Ta3Nb2RuN6 (P3)

Ta3Nb2RuN6 was derived from Ta3Nb2MoN6 (P3; itself made from TaN by substitution) by replacing Mo by Ru.

Structure relaxed by PBEsol in the program VASP. Also run on that structure: LAK (VASP). Relaxed separately: the machine-learned potential PET-OMat-S.

Computing times, on virtual CPUs of a shared server
Method | k-points | One run
PBEsol (VASP) | 7×7×5 | 4.1 min on 2 CPUs
LAK (VASP) | 7×7×5 | 5.8 min on 4 CPUs
PET-OMat-S | n/a | under 1 s on 1 CPU
One run is the wall time to compute the 12-atom cell from scratch, at fixed geometry with those k-points, plus any analysis of its bands, orbitals and charges, which differs between methods.

A machine-learned potential finds that this structure, once disturbed, distorts and gains at least 51 meV per atom. The density of states is a broadened average over interpolated bands, and can be 20% or more from the value at the Fermi level itself.

Method | Formation energy (eV/atom) | Volume per atom (Å³) | Density of states within 0.4 eV of E_F (states/eV per atom)
PBEsol | −0.923 | 11.20 | 0.52
PET-OMat-S | −0.755 | 11.53 | n/a
LAK | n/a | n/a | 0.46

It has no band gap in PBEsol, and the states at the Fermi level are mainly Ru d, Ta d and Nb d.

At 0 K, PET-OMat-S finds it unstable, with imaginary vibration at the zone centre (down to 120i cm⁻¹).

{"space_group": "P3 (No. 143)", "abc_angstrom": [5.176, 5.176, 5.791], "angles": [90, 90, 120], "sites": [["N", "3d", 0.3386, 0.0598, 0.0024], ["N", "3d", 0.337, 0.0572, 0.5017], ["Nb", "1b", 0.3333, 0.6667, 0.0019], ["Nb", "1c", 0.6667, 0.3333, 0.2507], ["Ru", "1a", 0, 0, 0.7362], ["Ta", "1a", 0, 0, 0.2454], ["Ta", "1b", 0.3333, 0.6667, 0.4997], ["Ta", "1c", 0.6667, 0.3333, 0.7537]]}